Relaxed structures: WMoS2Se2

In WMoS2Se2, one Mo atom in 4 was replaced by Cr, Fe or Re. All runs used one cell of 24 atoms, in which the atoms and the lattice relaxed.

Re substituting for Mo in WMoS2Se2 (P-6m2), 1 in 4, relaxed in PBE+D3(BJ):
{"group": "P-6m2", "cell": {"a": 6.447, "c": 12.361}, "sites": [["Mo", "3j", 0.0027, 0.5014, 0], ["Re", "1a", 0, 0, 0], ["S", "2h", "1/3", "2/3", 0.1249], ["S", "6n", 0.3308, 0.1654, 0.1231], ["Se", "2g", 0, 0, 0.3621], ["Se", "6n", 0.5001, 0.0001, 0.3619], ["W", "1d", "1/3", "2/3", 0.5], ["W", "3k", 0.3334, 0.1667, 0.5]]}
